Relaxed structures: In4HgSeTe2

Hydrostatic pressure was applied to In4HgSeTe2. The atoms and the lattice relaxed at each pressure.

In4HgSeTe2 (P2/m), relaxed in HSEsol:
{"group": "P2/m", "cell": {"a": 7.067, "b": 4.313, "c": 7.537, "beta": 109.56}, "sites": [["Hg", "1a", 0, 0, 0], ["In", "2m", 0.2294, 0, 0.7446], ["In", "2n", 0.2266, 0.5, 0.2478], ["Se", "1f", 0, 0.5, 0.5], ["Te", "1e", 0.5, 0.5, 0], ["Te", "1g", 0.5, 0, 0.5]]}

In4HgSeTe2 (P2/m), at 1 GPa, relaxed in r2SCAN:
{"group": "P2/m", "cell": {"a": 7.198, "b": 4.306, "c": 7.571, "beta": 109.19}, "sites": [["Hg", "1a", 0, 0, 0], ["In", "2m", 0.2294, 0, 0.7447], ["In", "2n", 0.2289, 0.5, 0.2478], ["Se", "1f", 0, 0.5, 0.5], ["Te", "1e", 0.5, 0.5, 0], ["Te", "1g", 0.5, 0, 0.5]]}

In4HgSeTe2 (P2/m), at 1 GPa, relaxed in PBEsol:
{"group": "P2/m", "cell": {"a": 7.118, "b": 4.23, "c": 7.511, "beta": 108.95}, "sites": [["Hg", "1a", 0, 0, 0], ["In", "2m", 0.2289, 0, 0.7439], ["In", "2n", 0.2288, 0.5, 0.2469], ["Se", "1f", 0, 0.5, 0.5], ["Te", "1e", 0.5, 0.5, 0], ["Te", "1g", 0.5, 0, 0.5]]}

In4HgSeTe2 (P2/m), at 1 GPa, relaxed in HSE06:
{"group": "P2/m", "cell": {"a": 7.112, "b": 4.355, "c": 7.597, "beta": 109.72}, "sites": [["Hg", "1a", 0, 0, 0], ["In", "2m", 0.2303, 0, 0.7439], ["In", "2n", 0.2278, 0.5, 0.2492], ["Se", "1f", 0, 0.5, 0.5], ["Te", "1e", 0.5, 0.5, 0], ["Te", "1g", 0.5, 0, 0.5]]}

In4HgSeTe2 (P2/m), at 1 GPa, relaxed in HSEsol:
{"group": "P2/m", "cell": {"a": 7.01, "b": 4.278, "c": 7.507, "beta": 109.54}, "sites": [["Hg", "1a", 0, 0, 0], ["In", "2m", 0.2287, 0, 0.7446], ["In", "2n", 0.2259, 0.5, 0.2472], ["Se", "1f", 0, 0.5, 0.5], ["Te", "1e", 0.5, 0.5, 0], ["Te", "1g", 0.5, 0, 0.5]]}

In4HgSeTe2 (P2/m), at 2 GPa, relaxed in r2SCAN:
{"group": "P2/m", "cell": {"a": 7.158, "b": 4.261, "c": 7.53, "beta": 109.02}, "sites": [["Hg", "1a", 0, 0, 0], ["In", "2m", 0.2289, 0, 0.7449], ["In", "2n", 0.2285, 0.5, 0.247], ["Se", "1f", 0, 0.5, 0.5], ["Te", "1e", 0.5, 0.5, 0], ["Te", "1g", 0.5, 0, 0.5]]}

In4HgSeTe2 (P2/m), at 2 GPa, relaxed in PBEsol:
{"group": "P2/m", "cell": {"a": 7.09, "b": 4.167, "c": 7.49, "beta": 108.6}, "sites": [["Hg", "1a", 0, 0, 0], ["In", "2m", 0.2287, 0, 0.744], ["In", "2n", 0.2289, 0.5, 0.2466], ["Se", "1f", 0, 0.5, 0.5], ["Te", "1e", 0.5, 0.5, 0], ["Te", "1g", 0.5, 0, 0.5]]}

In4HgSeTe2 (P2/m), at 2 GPa, relaxed in HSE06:
{"group": "P2/m", "cell": {"a": 7.05, "b": 4.316, "c": 7.567, "beta": 109.65}, "sites": [["Hg", "1a", 0, 0, 0], ["In", "2m", 0.2295, 0, 0.744], ["In", "2n", 0.227, 0.5, 0.2485], ["Se", "1f", 0, 0.5, 0.5], ["Te", "1e", 0.5, 0.5, 0], ["Te", "1g", 0.5, 0, 0.5]]}

In4HgSeTe2 (P2/m), at 2 GPa, relaxed in HSEsol:
{"group": "P2/m", "cell": {"a": 6.959, "b": 4.248, "c": 7.477, "beta": 109.52}, "sites": [["Hg", "1a", 0, 0, 0], ["In", "2m", 0.2281, 0, 0.7446], ["In", "2n", 0.2255, 0.5, 0.2467], ["Se", "1f", 0, 0.5, 0.5], ["Te", "1e", 0.5, 0.5, 0], ["Te", "1g", 0.5, 0, 0.5]]}

In4HgSeTe2 (P2/m), at 4 GPa, relaxed in r2SCAN:
{"group": "P2/m", "cell": {"a": 7.087, "b": 4.181, "c": 7.468, "beta": 108.72}, "sites": [["Hg", "1a", 0, 0, 0], ["In", "2m", 0.2283, 0, 0.7452], ["In", "2n", 0.2282, 0.5, 0.2461], ["Se", "1f", 0, 0.5, 0.5], ["Te", "1e", 0.5, 0.5, 0], ["Te", "1g", 0.5, 0, 0.5]]}

In4HgSeTe2 (P2/m), at 4 GPa, relaxed in PBEsol:
{"group": "P2/m", "cell": {"a": 7.024, "b": 4.065, "c": 7.464, "beta": 108.02}, "sites": [["Hg", "1a", 0, 0, 0], ["In", "2m", 0.2282, 0, 0.7441], ["In", "2n", 0.2291, 0.5, 0.2462], ["Se", "1f", 0, 0.5, 0.5], ["Te", "1e", 0.5, 0.5, 0], ["Te", "1g", 0.5, 0, 0.5]]}

In4HgSeTe2 (P2/m), at 4 GPa, relaxed in HSE06:
{"group": "P2/m", "cell": {"a": 6.946, "b": 4.254, "c": 7.513, "beta": 109.6}, "sites": [["Hg", "1a", 0, 0, 0], ["In", "2m", 0.2284, 0, 0.7441], ["In", "2n", 0.2259, 0.5, 0.2474], ["Se", "1f", 0, 0.5, 0.5], ["Te", "1e", 0.5, 0.5, 0], ["Te", "1g", 0.5, 0, 0.5]]}

In4HgSeTe2 (P2/m), at 4 GPa, relaxed in HSEsol:
{"group": "P2/m", "cell": {"a": 6.874, "b": 4.195, "c": 7.427, "beta": 109.51}, "sites": [["Hg", "1a", 0, 0, 0], ["In", "2m", 0.2274, 0, 0.7445], ["In", "2n", 0.2249, 0.5, 0.2458], ["Se", "1f", 0, 0.5, 0.5], ["Te", "1e", 0.5, 0.5, 0], ["Te", "1g", 0.5, 0, 0.5]]}
